Relaxed structures: MnNi2Cl6

Sheets with different numbers of layers were taken from layered MnNi2Cl6, stacked as in the bulk. Each sheet stands free in vacuum, and its atoms and in-plane lattice relaxed.

A sheet of MnNi2Cl6 (C2/m), 1 layer, spin-polarized, relaxed in rev-vdW-DF2 (VASP):
9
Lattice="9.2746 -0.0008 0 -0.662 3.442 0 0 0 15.7827" pbc="T T F"
Cl 0.756 1.93 6.49
Cl 6.527 3.04 6.534
Cl 3.976 0.765 6.596
Mn 0 0 7.891
Ni 5.935 1.141 7.887
Ni 2.678 2.3 7.895
Cl 2.086 0.401 9.249
Cl 4.636 2.676 9.187
Cl 7.856 1.511 9.293

A sheet of MnNi2Cl6 (C2/m), 2 layers, spin-polarized, relaxed in rev-vdW-DF2 (VASP):
18
Lattice="9.2793 -0.0005 0 -0.6622 3.4432 0 0 0 21.5083" pbc="T T F"
Cl 0.755 1.93 6.457
Cl 6.525 3.04 6.503
Cl 3.975 0.765 6.567
Ni 5.933 1.141 7.858
Ni 2.676 2.3 7.865
Mn 8.615 3.442 7.855
Cl 2.085 0.401 9.216
Cl 4.635 2.677 9.16
Cl 7.857 1.511 9.255
Cl 0.087 0.017 12.254
Cl 5.859 1.127 12.293
Cl 2.646 2.294 12.349
Ni 2.011 0.387 13.65
Ni 4.605 2.671 13.643
Mn 7.946 1.528 13.653
Cl 3.968 0.763 14.942
Cl 0.757 1.931 15.005
Cl 6.526 3.041 15.051
